Relaxed structures: RhAl3

In RhAl3, one Rh atom in 8 was replaced by Mn, Ni or Au. All runs used one cell of 32 atoms, in which the atoms and the lattice relaxed.

Mn substituting for Rh in RhAl3 (Pm-3m), 1 in 8, spin-polarized, relaxed in PBEsol (VASP):
{"group": "Pm-3m", "cell": {"a": 7.679}, "sites": [["Al", "12i", 0, 0.248, 0.248], ["Al", "12j", 0.2506, 0.2506, 0.5], ["Mn", "1a", 0, 0, 0], ["Rh", "1b", 0.5, 0.5, 0.5], ["Rh", "3c", 0, 0.5, 0.5], ["Rh", "3d", 0, 0, 0.5]]}

Ni substituting for Rh in RhAl3 (Pm-3m), 1 in 8, relaxed in PBEsol (VASP):
{"group": "Pm-3m", "cell": {"a": 7.679}, "sites": [["Al", "12i", 0, 0.2483, 0.2483], ["Al", "12j", 0.2501, 0.2501, 0.5], ["Ni", "1a", 0, 0, 0], ["Rh", "1b", 0.5, 0.5, 0.5], ["Rh", "3c", 0, 0.5, 0.5], ["Rh", "3d", 0, 0, 0.5]]}

Au substituting for Rh in RhAl3 (Pm-3m), 1 in 8, relaxed in PBEsol (VASP):
{"group": "Pm-3m", "cell": {"a": 7.724}, "sites": [["Al", "12i", 0, 0.2545, 0.2545], ["Al", "12j", 0.2516, 0.2516, 0.5], ["Au", "1a", 0, 0, 0], ["Rh", "1b", 0.5, 0.5, 0.5], ["Rh", "3c", 0, 0.5, 0.5], ["Rh", "3d", 0, 0, 0.5]]}
